Tetragonal Ba2ScAsS2O4 from first principles

Ba2ScAsS2O4 was modelled from Ba2ScAsO6 (Fm-3m) by replacing 33.3% of the O by S in an ordered pattern.

Structure relaxed by r2SCAN in our DFT code. Also run on that structure: the hybrid HSE06 (our DFT code). Relaxed separately: PBEsol (our DFT code).

Computing times, on virtual CPUs of a shared AMD EPYC server
Method | k-points | One run
r2SCAN (our DFT code) | 7×7×7 | 73 s on 1 CPU
r2SCAN (VASP) | 7×7×7 | not given
PBEsol (our DFT code) | 7×7×7 | 40 s on 1 CPU
SCAN (VASP) | 7×7×7 | not given
HSE06 (our DFT code) | 4×4×4 | 66 s on 2 CPUs
One run is the wall time to compute the 10-atom cell from scratch, at fixed geometry with those k-points, plus any analysis of its bands, orbitals and charges, which differs between methods.

A machine-learned potential finds that this structure, once disturbed, distorts and gains at least 212 meV per atom. The formation energy's elemental references include the S8 molecule.

The crystal is tetragonal (I4/mmm). Its primitive cell in extended XYZ format, in Å:
10
Lattice="0 4.1446 4.8189 4.1446 0 4.8189 4.1446 4.1446 0" pbc="T T T"
O 2.249 4.145 4.819
O 6.04 4.145 4.819
O 4.145 2.249 4.819
O 4.145 6.04 4.819
S 4.145 4.145 2.462
S 4.145 4.145 7.175
Sc 0 0 0
As 4.145 4.145 4.819
Ba 2.072 2.072 2.409
Ba 6.217 6.217 7.228

At 0 K, PBEsol finds it unstable, with imaginary vibration at the zone centre (down to 95i cm⁻¹).

Band gap (eV): r2SCAN gives 1.34, HSE06 gives 2.16, PBEsol gives 0.89
Formation energy (eV/atom): r2SCAN gives −2.099, PBEsol gives −1.977
Volume per atom (Å³): r2SCAN gives 16.56, PBEsol gives 16.18
Harmonic-mean electron mass (m_e): r2SCAN gives 0.540
Harmonic-mean hole mass (m_e): r2SCAN gives 0.68, PBEsol gives 0.63

In r2SCAN the gap is indirect; the valence edge is mainly S p and O p; the conduction edge is mainly Sc d, O p and As s. Local-orbital vdW-DF2 in the program SIESTA disagrees on the band gap, giving 0.00 eV.